Relaxed structures: Hf4PtCd

Films of Hf4PtCd with (100) faces were cut to different thicknesses. Each has the bulk's composition, and bare surfaces. Indices refer to the conventional cell of the ordered crystal (C2/m). On the tetragonal axes of the simpler crystal in which Cd and Pt aren't told apart, (100) is of the type {001}. The in-plane lattice was held at the bulk's, and all atoms relaxed.

Hf4PtCd (C2/m), relaxed in PBEsol (VASP):
{"group": "C2/m", "cell": {"a": 11.705, "b": 3.25, "c": 6.487, "beta": 105.55}, "sites": [["Cd", "2c", 0, 0, 0.5], ["Hf", "4i", 0.158, 0.5, 0.8403], ["Hf", "4i", 0.165, 0.5, 0.3251], ["Pt", "2a", 0, 0, 0]]}

The (100) surface of Hf4PtCd (C2/m), 5.6 Å film, relaxed in PBEsol (VASP):
6
Lattice="3.2499 0 0 0 6.4867 0 0 0 16.7207" pbc="T T F"
Hf 0 3.407 6.642
Hf 0 6.428 6.642
Cd 1.625 1.674 8.36
Pt 1.625 4.917 8.36
Hf 0 3.407 10.079
Hf 0 6.428 10.079

The (100) surface of Hf4PtCd (C2/m), 11.3 Å film, relaxed in PBEsol (VASP):
12
Lattice="3.2499 0 0 0 6.4867 0 0 0 22.359" pbc="T T F"
Hf 0 0.17 6.482
Hf 0 3.506 6.809
Pt 1.625 5.222 8.009
Cd 1.625 1.621 8.432
Hf 0 3.457 10.086
Hf 0 6.463 10.278
Hf 1.625 1.802 12.081
Hf 1.625 4.809 12.273
Cd 0 0.158 13.927
Pt 0 3.043 14.351
Hf 1.625 4.759 15.55
Hf 1.625 1.609 15.877

The (100) surface of Hf4PtCd (C2/m), 16.9 Å film, relaxed in PBEsol (VASP):
18
Lattice="3.2499 0 0 0 6.4867 0 0 0 27.9974" pbc="T T F"
Hf 0 6.321 6.603
Hf 0 3.401 6.651
Cd 1.625 1.599 8.293
Pt 1.625 5.026 8.402
Hf 0 3.362 10.108
Hf 0 0.061 10.251
Hf 1.625 1.786 12.153
Hf 1.625 4.879 12.185
Cd 0 0.105 13.999
Pt 0 3.348 13.999
Hf 1.625 1.817 15.812
Hf 1.625 4.91 15.845
Hf 0 0.149 17.746
Hf 0 3.334 17.889
Pt 1.625 1.671 19.596
Cd 1.625 5.097 19.704
Hf 0 3.295 21.347
Hf 0 0.375 21.395

The (100) surface of Hf4PtCd (C2/m), 22.6 Å film, relaxed in PBEsol (VASP):
24
Lattice="3.2499 0 0 0 6.4867 0 0 0 33.6357" pbc="T T F"
Hf 0 6.299 6.598
Hf 0 3.386 6.663
Cd 1.625 1.573 8.286
Pt 1.625 5.05 8.412
Hf 0 3.359 10.083
Hf 0 0.069 10.269
Hf 1.625 1.809 12.155
Hf 1.625 4.863 12.173
Cd 0 0.097 13.957
Pt 0 3.373 14.064
Hf 1.625 1.802 15.787
Hf 1.625 4.949 15.849
Hf 0 0.178 17.786
Hf 0 3.324 17.848
Pt 1.625 1.754 19.572
Cd 1.625 5.03 19.679
Hf 0 0.264 21.463
Hf 0 3.318 21.48
Hf 1.625 5.058 23.367
Hf 1.625 1.768 23.553
Pt 0 0.076 25.224
Cd 0 3.554 25.35
Hf 1.625 1.741 26.973
Hf 1.625 5.314 27.037
